Trigonal YAlPAs from first principles

YAlPAs was modelled from InAlPAs (P3m1; itself made from InP by substitution) by replacing In by Y.

The geometry is from r2SCAN (our DFT code, 500 eV cutoff) under symmetry constraints. Single-point runs followed with the hybrid HSE06 (VASP). Values from PBEsol (our DFT code) and the machine-learned potential MACE-MPA-0 follow a separate relaxation.

Computing times, on virtual CPUs of a shared AMD EPYC server
Method | k-points | One run
r2SCAN (our DFT code) | 7×7×2 | 39 s on 1 CPU
PBEsol (our DFT code) | 7×7×2 | 24 s on 1 CPU
r2SCAN+rVV10+SOC (our DFT code) | 7×7×2 | 2.5 min on 4 CPUs
HSE06 (VASP) | 4×4×1 | not given
M06-2X (VASP) | 4×4×1 | not given
MACE-MPA-0 | n/a | under 1 s on 1 CPU
One run is the wall time to compute the 8-atom cell from scratch, at fixed geometry with those k-points, plus any analysis of its bands, orbitals and charges, which differs between methods.

The formation energy's elemental references include orthorhombic P.

The crystal is trigonal (P3m1). Its primitive cell in POSCAR format:
YAlPAs
1.0
3.6315 0 -2.0967
-3.6315 0 -2.0967
0 14.1304 0
Al P As Y
2 2 2 2
Direct
0 0 0.2534
0 0 0.7504
0 0 0.4197
0.6667 0.3333 0.2054
0 0 0.9235
0.6667 0.3333 0.6958
0.6667 0.3333 0.0084
0.6667 0.3333 0.4934

Property | r2SCAN | HSE06 | PBEsol | MACE-MPA-0
Band gap (eV) | 1.54 | 1.88 | 1.08 | n/a
Formation energy (eV/atom) | −0.849 | n/a | −0.628 | −0.663
Volume per atom (Å³) | 26.90 | n/a | 26.39 | 27.01
Harmonic-mean electron mass (m_e) | 0.172 | n/a | 0.150 | n/a
Harmonic-mean hole mass (m_e) | 1.46 | n/a | 1.40 | n/a
Long-wavelength refractive index | 2.83 | n/a | 3.06 | n/a
Highest TO phonon at Γ (cm⁻¹) | 430 | n/a | 420 | 394

In r2SCAN the gap is indirect; the valence edge is mainly As p and P p. M06-2X typically makes a semiconductor's gap 2.3 eV too wide. The hybrid M06-2X in the program VASP disagrees on the band gap, giving 3.88 eV.

At 0 K, r2SCAN finds a vibration that is very soft or unstable.